Relaxed structures: RbNa5As2

In RbNa5As2, every Rb atom was replaced by K or Cs. Each began in the structure of RbNa5As2, and the atoms and the lattice relaxed within its symmetry.

RbNa5As2 (Immm), relaxed in PBEsol (VASP):
{"group": "Immm", "cell": {"a": 4.957, "b": 8.933, "c": 11.311}, "sites": [["As", "4j", 0, 0.5, 0.2492], ["Na", "2d", 0, 0.5, 0], ["Na", "8l", 0, 0.1764, 0.306], ["Rb", "2a", 0, 0, 0]]}

RbNa5As2 (Immm), relaxed in WC (GPAW):
{"group": "Immm", "cell": {"a": 4.975, "b": 8.968, "c": 11.383}, "sites": [["As", "4j", 0, 0.5, 0.2485], ["Na", "2d", 0, 0.5, 0], ["Na", "8l", 0, 0.1765, 0.3056], ["Rb", "2a", 0, 0, 0]]}

RbNa5As2 (Immm), relaxed in BEEF-vdW (VASP):
{"group": "Immm", "cell": {"a": 5.05, "b": 9.026, "c": 11.616}, "sites": [["As", "4j", 0, 0.5, 0.2457], ["Na", "2d", 0, 0.5, 0], ["Na", "8l", 0, 0.1772, 0.3062], ["Rb", "2a", 0, 0, 0]]}

RbNa5As2 (Immm), relaxed in r2SCAN (GPAW):
{"group": "Immm", "cell": {"a": 4.996, "b": 8.942, "c": 11.486}, "sites": [["As", "4j", 0, 0.5, 0.2459], ["Na", "2d", 0, 0.5, 0], ["Na", "8l", 0, 0.1759, 0.3019], ["Rb", "2a", 0, 0, 0]]}

RbNa5As2 (Immm), relaxed in HSE06 (VASP):
{"group": "Immm", "cell": {"a": 5.001, "b": 8.944, "c": 11.466}, "sites": [["As", "4j", 0, 0.5, 0.2463], ["Na", "2d", 0, 0.5, 0], ["Na", "8l", 0, 0.1751, 0.3008], ["Rb", "2a", 0, 0, 0]]}

RbNa5As2 (Immm), relaxed in r2SCAN0 (VASP):
{"group": "Immm", "cell": {"a": 4.973, "b": 8.874, "c": 11.414}, "sites": [["As", "4j", 0, 0.5, 0.2455], ["Na", "2d", 0, 0.5, 0], ["Na", "8l", 0, 0.1748, 0.2996], ["Rb", "2a", 0, 0, 0]]}

RbNa5As2 (Immm), relaxed in LDA (SIESTA):
{"group": "Immm", "cell": {"a": 4.871, "b": 8.783, "c": 11.064}, "sites": [["As", "4j", 0, 0.5, 0.2508], ["Na", "2d", 0, 0.5, 0], ["Na", "8l", 0, 0.1762, 0.3061], ["Rb", "2a", 0, 0, 0]]}

KNa5As2 (Immm), relaxed in WC (GPAW):
{"group": "Immm", "cell": {"a": 4.936, "b": 9.005, "c": 11.106}, "sites": [["As", "4j", 0, 0.5, 0.2548], ["K", "2a", 0, 0, 0], ["Na", "2d", 0, 0.5, 0], ["Na", "8l", 0, 0.1762, 0.3058]]}

KNa5As2 (Immm), relaxed in BEEF-vdW (VASP):
{"group": "Immm", "cell": {"a": 4.999, "b": 9.074, "c": 11.258}, "sites": [["As", "4j", 0, 0.5, 0.2535], ["K", "2a", 0, 0, 0], ["Na", "2d", 0, 0.5, 0], ["Na", "8l", 0, 0.1773, 0.3069]]}

KNa5As2 (Immm), relaxed in HSE06 (VASP):
{"group": "Immm", "cell": {"a": 4.959, "b": 8.983, "c": 11.16}, "sites": [["As", "4j", 0, 0.5, 0.2531], ["K", "2a", 0, 0, 0], ["Na", "2d", 0, 0.5, 0], ["Na", "8l", 0, 0.1749, 0.3009]]}

KNa5As2 (Immm), relaxed in r2SCAN0 (VASP):
{"group": "Immm", "cell": {"a": 4.936, "b": 8.923, "c": 11.118}, "sites": [["As", "4j", 0, 0.5, 0.2525], ["K", "2a", 0, 0, 0], ["Na", "2d", 0, 0.5, 0], ["Na", "8l", 0, 0.1745, 0.2981]]}

KNa5As2 (Immm), relaxed in LDA (SIESTA):
{"group": "Immm", "cell": {"a": 4.827, "b": 8.826, "c": 10.764}, "sites": [["As", "4j", 0, 0.5, 0.2582], ["K", "2a", 0, 0, 0], ["Na", "2d", 0, 0.5, 0], ["Na", "8l", 0, 0.1758, 0.3062]]}

CsNa5As2 (Immm), relaxed in WC (GPAW):
{"group": "Immm", "cell": {"a": 5.017, "b": 8.915, "c": 11.701}, "sites": [["As", "4j", 0, 0.5, 0.242], ["Cs", "2a", 0, 0, 0], ["Na", "2d", 0, 0.5, 0], ["Na", "8l", 0, 0.1766, 0.3052]]}

CsNa5As2 (Immm), relaxed in BEEF-vdW (VASP):
{"group": "Immm", "cell": {"a": 5.091, "b": 8.967, "c": 12.021}, "sites": [["As", "4j", 0, 0.5, 0.2376], ["Cs", "2a", 0, 0, 0], ["Na", "2d", 0, 0.5, 0], ["Na", "8l", 0, 0.177, 0.3063]]}

CsNa5As2 (Immm), relaxed in r2SCAN (GPAW):
{"group": "Immm", "cell": {"a": 5.043, "b": 8.876, "c": 11.881}, "sites": [["As", "4j", 0, 0.5, 0.2377], ["Cs", "2a", 0, 0, 0], ["Na", "2d", 0, 0.5, 0], ["Na", "8l", 0, 0.1764, 0.3019]]}

CsNa5As2 (Immm), relaxed in HSE06 (VASP):
{"group": "Immm", "cell": {"a": 5.042, "b": 8.88, "c": 11.827}, "sites": [["As", "4j", 0, 0.5, 0.2387], ["Cs", "2a", 0, 0, 0], ["Na", "2d", 0, 0.5, 0], ["Na", "8l", 0, 0.1756, 0.301]]}

CsNa5As2 (Immm), relaxed in r2SCAN0 (VASP):
{"group": "Immm", "cell": {"a": 5.017, "b": 8.836, "c": 11.859}, "sites": [["As", "4j", 0, 0.5, 0.2374], ["Cs", "2a", 0, 0, 0], ["Na", "2d", 0, 0.5, 0], ["Na", "8l", 0, 0.1754, 0.2974]]}

CsNa5As2 (Immm), relaxed in LDA (SIESTA):
{"group": "Immm", "cell": {"a": 4.916, "b": 8.723, "c": 11.399}, "sites": [["As", "4j", 0, 0.5, 0.2435], ["Cs", "2a", 0, 0, 0], ["Na", "2d", 0, 0.5, 0], ["Na", "8l", 0, 0.1765, 0.3059]]}
